ScFePd (Imma)

This crystal was built from ScRuPd (Imma; itself made from ScIr2 by substitution) by replacing Ru by Fe.

PBE: plane-wave DFT (VASP), gave the structure
MACE-MPA-0: machine-learned potential, relaxed for itself

Computing times, on virtual CPUs of a shared server
Method | k-points | One run
PBE (VASP) | 10×10×10 | 4 min on 4 CPUs
MACE-MPA-0 | n/a | under 1 s on 1 CPU
One run is the wall time to compute the 6-atom cell from scratch, at fixed geometry with those k-points, plus any analysis of its bands, orbitals and charges, which differs between methods.

The density of states is a broadened average over interpolated bands, and can be 20% or more from the value at the Fermi level itself. Bulk ScFePd was computed with parallel spins. At its relaxed geometry under PBE, the lower of two antiparallel starts ends within 15 meV per magnetic atom, so the true order is left open.

Property | PBE | MACE-MPA-0
Formation energy (eV/atom) | −0.442 | −0.398
Spin moment per atom (μB) | 0.70 | n/a
Volume per atom (Å³) | 16.13 | 16.19
Bulk modulus (GPa) | n/a | 97
Density of states at E_F (states/eV per atom) | 0.91 | n/a

It has no band gap in PBE, and the states at the Fermi level are mainly Fe d and Sc d.

At 0 K, MACE-MPA-0 finds no imaginary vibration in a supercell of 48 atoms.

The crystal is orthorhombic (Imma). Its primitive cell in JSON:
{"lattice_angstrom": [[-2.4483, 2.6771, 3.6908], [2.4483, -2.6771, 3.6908], [2.4483, 2.6771, -3.6908]], "species": ["Sc", "Sc", "Fe", "Fe", "Pd", "Pd"], "fractional": [[0.6325, 0.8825, 0.75], [0.3675, 0.1175, 0.25], [0.0, 0.5, 0.0], [0.0, 0.0, 0.5], [0.0, 0.5, 0.5], [0.5, 0.5, 0.0]]}